Computed properties of Rb3AgO2 (R-3c)

Rb3AgO2 was modelled from Na3AuO2 (R-3c; itself made from Na3AuS2 by substitution) by replacing Na by Rb, then replacing Au by Ag.

Method
Structure relaxed by PBE in the program VASP. Relaxed separately: the machine-learned potential SevenNet-0.

Computing times, on virtual CPUs of a shared server
Method | k-points | One run
PBE (VASP) | 4×4×4 | 4.1 min on 1 CPU
SevenNet-0 | n/a | under 1 s on 1 CPU
One run is the wall time to compute the 12-atom cell from scratch, at fixed geometry with those k-points, plus any analysis of its bands, orbitals and charges, which differs between methods.

Structure
The crystal is trigonal, R-3c (No. 167, hexagonal axes), with a = 8.320 Å, c = 15.744 Å. Its sites are O 12c (0, 0, 0.1294); Rb 18e (0, 0.2587, 1/4); Ag 6b (0, 0, 0).

Properties
Property | PBE | SevenNet-0
Band gap (eV) | 1.74 | n/a
Formation energy (eV/atom) | −0.897 | −0.907
Volume per atom (Å³) | 26.22 | 26.46
Harmonic-mean electron mass (m_e) | 0.660 | n/a

In PBE the gap is direct; the valence edge is mainly O p.

Stability
At 0 K, SevenNet-0 finds almost no stiffness against one strain.